Relaxed structures: K2CO3

The amount of B in K2CO3 was varied, by putting it in place of one C atom in cells of 72, 48 and 24 atoms. In each cell the atoms and the lattice relaxed.

B substituting for C in K2CO3 (C2/c), 8.33% B, spin-polarized, relaxed in r2SCAN:
{"group": "C2", "cell": {"a": 19.458, "b": 10.057, "c": 13.505, "beta": 122.03}, "sites": [["B", "2a", 0, 0.666, 0], ["C", "2b", 0, 0.6649, 0.5], ["C", "4c", 0.0001, 0.0016, 0.7498], ["C", "4c", 0.1663, 0.5021, 0.4153], ["C", "4c", 0.1664, 0.1646, 0.6664], ["C", "4c", 0.167, 0.5012, 0.9167], ["C", "4c", 0.1672, 0.1649, 0.167], ["K", "2a", 0, 0.0041, 0], ["K", "2b", 0, 0.9988, 0.5], ["K", "4c", 0, 0.3335, 0.3749], ["K", "4c", 0.0002, 0.6688, 0.2498], ["K", "4c", 0.0007, 0.3323, 0.8747], ["K", "4c", 0.1661, 0.8333, 0.7913], ["K", "4c", 0.1661, 0.4991, 0.6675], ["K", "4c", 0.1662, 0.8325, 0.541], ["K", "4c", 0.1666, 0.1679, 0.4173], ["K", "4c", 0.1668, 0.1673, 0.9169], ["K", "4c", 0.1668, 0.8326, 0.0417], ["K", "4c", 0.1684, 0.4962, 0.1683], ["K", "4c", 0.1689, 0.8357, 0.2946], ["O", "2a", 0, 0.531, 0], ["O", "2b", 0, 0.5364, 0.5], ["O", "4c", 0.0002, 0.1301, 0.2505], ["O", "4c", 0.0569, 0.9373, 0.3385], ["O", "4c", 0.0573, 0.7287, 0.5885], ["O", "4c", 0.0576, 0.9384, 0.8385], ["O", "4c", 0.0588, 0.7328, 0.0947], ["O", "4c", 0.109, 0.4381, 0.327], ["O", "4c", 0.1094, 0.2289, 0.578], ["O", "4c", 0.1097, 0.2291, 0.079], ["O", "4c", 0.11, 0.4371, 0.8281], ["O", "4c", 0.1664, 0.0361, 0.6657], ["O", "4c", 0.1666, 0.6305, 0.4152], ["O", "4c", 0.1672, 0.6296, 0.916], ["O", "4c", 0.1674, 0.0365, 0.1661], ["O", "4c", 0.2234, 0.228, 0.7554], ["O", "4c", 0.2234, 0.4382, 0.5039], ["O", "4c", 0.2238, 0.4375, 0.0059], ["O", "4c", 0.2244, 0.2285, 0.2557]]}

B substituting for C in K2CO3 (C2/c), 8.33% B, spin-polarized, relaxed in PBEsol:
{"group": "C2", "cell": {"a": 19.571, "b": 9.99, "c": 13.603, "beta": 122.66}, "sites": [["B", "2a", 0, 0.6659, 0], ["C", "2b", 0, 0.6649, 0.5], ["C", "4c", 0.0001, 0.0021, 0.7497], ["C", "4c", 0.1663, 0.1645, 0.6664], ["C", "4c", 0.1665, 0.502, 0.4153], ["C", "4c", 0.167, 0.5015, 0.9168], ["C", "4c", 0.1672, 0.1645, 0.1667], ["K", "2a", 0, 0.0015, 0], ["K", "2b", 0, 0.9977, 0.5], ["K", "4c", 0.0002, 0.3343, 0.375], ["K", "4c", 0.0006, 0.3322, 0.875], ["K", "4c", 0.0009, 0.6695, 0.2454], ["K", "4c", 0.1655, 0.4991, 0.6686], ["K", "4c", 0.1656, 0.8334, 0.7909], ["K", "4c", 0.1663, 0.1681, 0.418], ["K", "4c", 0.1664, 0.832, 0.5407], ["K", "4c", 0.1665, 0.8321, 0.0415], ["K", "4c", 0.1668, 0.1681, 0.9167], ["K", "4c", 0.1678, 0.4965, 0.1671], ["K", "4c", 0.1691, 0.8357, 0.2939], ["O", "2a", 0, 0.5292, 0], ["O", "2b", 0, 0.5352, 0.5], ["O", "4c", 0.0002, 0.1318, 0.2513], ["O", "4c", 0.058, 0.9367, 0.338], ["O", "4c", 0.0587, 0.9386, 0.8384], ["O", "4c", 0.0589, 0.7294, 0.5874], ["O", "4c", 0.0604, 0.7335, 0.0946], ["O", "4c", 0.1081, 0.4372, 0.3275], ["O", "4c", 0.1082, 0.2293, 0.5782], ["O", "4c", 0.1082, 0.2282, 0.0789], ["O", "4c", 0.109, 0.4367, 0.8284], ["O", "4c", 0.1667, 0.0348, 0.6653], ["O", "4c", 0.167, 0.6317, 0.4144], ["O", "4c", 0.1674, 0.6312, 0.916], ["O", "4c", 0.1682, 0.0349, 0.1666], ["O", "4c", 0.2239, 0.2287, 0.7555], ["O", "4c", 0.2246, 0.4378, 0.5039], ["O", "4c", 0.2247, 0.4371, 0.006], ["O", "4c", 0.2252, 0.2297, 0.2546]]}

B substituting for C in K2CO3 (C2/c), 12.5% B, spin-polarized, relaxed in r2SCAN:
48
Lattice="4.0863 -5.0349 -6.6324 -4.0863 -5.0349 6.6324 -7.1191 -5.0349 -6.6317" pbc="T T T"
K -3.675 -10.068 -9.941
O -5.759 -9.012 -8.711
B -1.195 -8.38 -8.29
O -1.195 -7.022 -8.29
K -4.024 -6.673 -8.304
K 1.633 -6.673 -8.277
O -2.271 -9.053 -7.806
K -4.356 -10.088 -6.613
K -7.107 -5.033 -6.624
O -6.415 -11.124 -5.381
O -3.609 -6.079 -5.404
O 2.02 -6.096 -5.398
O -7.453 -13.062 -4.978
C -7.455 -11.77 -4.969
K -7.442 -8.403 -4.973
K -1.839 -8.409 -4.985
O -4.634 -8.019 -4.975
O 0.977 -8.027 -4.97
C -4.642 -6.727 -4.979
C 0.978 -6.735 -4.979
O -5.686 -6.092 -4.557
O -0.061 -6.089 -4.567
O -2.868 -11.114 -4.544
K -4.958 -10.054 -3.325
K -2.121 -5.053 -3.335
O -7.044 -9.012 -2.074
O -1.432 -9.017 -2.06
O -4.206 -4.018 -2.142
C -8.088 -8.372 -1.662
C -2.475 -8.372 -1.654
O -8.088 -7.08 -1.656
O -2.475 -7.08 -1.66
K -5.281 -6.755 -1.658
K 0.321 -6.708 -1.658
C 0.321 -3.336 -1.658
O 0.321 -2.043 -1.658
O -9.131 -9.017 -1.256
O -3.519 -9.012 -1.242
O -0.717 -3.977 -1.237
K -5.605 -10.054 0.01
K -2.802 -5.033 -0.007
O -4.877 -6.092 1.242
K -8.724 -8.409 1.67
K -3.121 -8.403 1.658
O -5.929 -8.019 1.66
C -5.921 -6.727 1.663
O -1.377 -6.096 2.082
K -3.456 -5.033 3.308

B substituting for C in K2CO3 (C2/c), 12.5% B, spin-polarized, relaxed in PBEsol:
48
Lattice="4.0536 -5.0012 -6.6778 -4.0536 -5.0012 6.6778 -7.1215 -5.0012 -6.7137" pbc="T T T"
K -3.69 -9.991 -10.038
O -5.76 -8.959 -8.793
B -1.219 -8.324 -8.367
O -1.219 -6.958 -8.367
K -4.026 -6.63 -8.399
K 1.588 -6.63 -8.336
O -2.308 -9.001 -7.893
K -4.361 -10.027 -6.69
K -7.099 -5.002 -6.702
O -6.401 -11.042 -5.427
O -3.606 -6.028 -5.445
O 2.012 -6.049 -5.423
O -7.454 -12.987 -5.059
K -1.849 -8.356 -5.105
C -7.453 -11.691 -5.04
K -7.439 -8.355 -5.035
O -4.636 -7.981 -5.048
O 0.962 -7.985 -4.998
C -4.647 -6.685 -5.041
C 0.961 -6.69 -5.017
O -2.885 -11.03 -4.613
O -5.702 -6.054 -4.63
O -0.091 -6.041 -4.63
K -4.952 -9.985 -3.367
K -2.13 -5.026 -3.367
O -4.184 -4 -2.164
O -7.011 -8.947 -2.097
O -1.421 -8.966 -2.046
C -8.073 -8.312 -1.713
C -2.472 -8.312 -1.667
O -8.082 -7.017 -1.71
O -2.463 -7.017 -1.669
K -5.273 -6.683 -1.69
K 0.315 -6.666 -1.672
C 0.315 -3.314 -1.672
O 0.315 -2.018 -1.672
O -9.124 -8.966 -1.333
O -3.534 -8.947 -1.282
O -0.731 -3.958 -1.264
K -5.593 -9.985 -0.012
K -2.802 -4.989 -0.02
O -4.843 -6.054 1.251
K -8.696 -8.356 1.726
K -3.106 -8.355 1.656
O -5.909 -7.981 1.669
C -5.898 -6.685 1.662
O -1.383 -6.049 2.08
K -3.446 -5.002 3.323

B substituting for C in K2CO3 (C2/c), 25% B, spin-polarized, relaxed in r2SCAN:
24
Lattice="-5.6132 0 0.0073 -2.8066 5.056 0.0037 2.5911 0 -13.2564" pbc="T T T"
O -2.281 4.002 -12.021
O -3.32 2.058 -11.653
K -0.512 1.666 -11.64
C -3.318 3.349 -11.615
O -4.357 3.98 -11.175
K -3.62 0.031 -9.97
O -0.117 1.071 -8.781
B -1.187 1.742 -8.282
O -1.187 3.099 -8.282
K -3.994 3.414 -8.278
O -2.258 1.071 -7.782
K 1.246 0.031 -6.593
O -3.63 3.98 -5.381
K -1.863 1.666 -4.923
O -4.668 2.058 -4.903
C -4.669 3.349 -4.941
O -5.707 4.002 -4.535
K -2.178 5.028 -3.302
O -1.438 1.031 -2.059
C -2.483 1.673 -1.653
O -2.483 2.966 -1.653
K -5.289 3.346 -1.65
O -3.528 1.031 -1.248
K -8.401 5.028 0.002

B substituting for C in K2CO3 (C2/c), 25% B, spin-polarized, relaxed in PBEsol:
24
Lattice="-5.597 0 -0.0122 -2.7985 5.0229 -0.0061 2.5375 0 -13.361" pbc="T T T"
O -2.302 3.979 -12.116
K -0.551 1.648 -11.666
O -3.344 2.03 -11.745
C -3.349 3.325 -11.726
O -4.403 3.958 -11.32
K -3.637 0.027 -10.039
O -0.138 1.046 -8.866
B -1.213 1.72 -8.357
O -1.213 3.085 -8.357
K -4.011 3.38 -8.363
O -2.287 1.046 -7.847
K 1.212 0.027 -6.674
O -3.619 3.958 -5.406
K -1.874 1.648 -5.048
O -4.678 2.03 -4.981
C -4.673 3.325 -5
O -5.72 3.979 -4.61
K -2.185 5.005 -3.344
O -1.422 1.032 -2.051
C -2.481 1.677 -1.676
O -2.481 2.973 -1.676
K -5.28 3.341 -1.682
O -3.54 1.032 -1.302
K -8.375 5.005 -0.02
